Hf4Fe6CoGe6 (Im-3m)

The starting structure is that of Hf4Co7Ge6 (Im-3m), with the Co on one of its sites replaced by Fe.

Method
VASP relaxed the atoms and the lattice in PBE, with PBE PAW potentials (Fe_pv, Co, Ge_d, Hf_pv), a 520 eV cutoff, Gaussian smearing of 0.1 eV and 5×5×5 k-points along the computed cell's own vectors. The spins are collinear and spin–orbit coupling is left out, so no moment has an orbital part. An atom's moment is the part within a sphere round it, so the atoms' moments needn't add up to the cell's. In a test, such moments on V to Ni lay typically 0.2 to 0.4 μB from measured ordered moments. In a test, a search of spin orders like the one below ended with antiparallel spins for three in four known antiferromagnets, and with parallel ones for seven in eight ferromagnets.

Computing times, on virtual CPUs of a shared server
Method | k-points | Work | Runs | Total CPU time
PBE (VASP) | 5×5×5 | 1 cell of 17 atoms, relaxed | 4 | 2 h
A total includes any relaxation, mostly from another method's geometry, and further runs for band edges, spin states, other properties or references, whose cells and meshes can differ.

The PBE formation energy is against the pure elements, each relaxed by the same method, and has no fitted corrections. In a test on known compounds, such values lay typically 0.05 eV per atom from measured enthalpies, and over 0.18 in one case of ten. It doesn't show whether the crystal is stable against other compounds.

Results
Net spin moment of the 17-atom cell: PBE gives 4.88 μB
Formation energy: PBE gives −0.471 eV/atom
Volume: PBE gives 14.32 Å³ per atom

In PBE the state given has antiparallel spins that don't cancel, and no gap or one of under 0.1 eV. Its spins started with sizes of 3 μB on Fe and 2.5 μB on Co. The crystal was first relaxed from a start with parallel spins, and two other patterns of signs were then tried at that geometry. The first state is the one given. The nearest other had antiparallel spins that cancel, and lay 45 meV per atom of Fe above it. An order that wasn't tried may lie lower. The relaxation kept the symmetry of the atoms and their starting spins. Any distortions of under 0.02 Å were then averaged out.

Structure
The crystal is cubic (Im-3m). Its 17-atom cell in POSCAR format:
Hf4Fe6CoGe6
1.0
-3.933 3.933 3.933
3.933 -3.933 3.933
3.933 3.933 -3.933
Fe Co Ge Hf
6 1 6 4
Direct
0.75 0.25 0.5
0.75 0.5 0.25
0.5 0.25 0.75
0.25 0.5 0.75
0.25 0.75 0.5
0.5 0.75 0.25
0 0 0
0.6861 0.6861 0
0.3139 0 0.3139
0 0.3139 0.3139
0.3139 0.3139 0
0.6861 0 0.6861
0 0.6861 0.6861
0 0 0.5
0 0.5 0
0.5 0 0
0.5 0.5 0.5

Spin moments in μB, in the same order of atoms:
PBE: 0.99 0.99 0.99 0.99 0.99 0.99 −0.28 −0.03 −0.03 −0.03 −0.03 −0.03 −0.03 −0.11 −0.11 −0.11 −0.11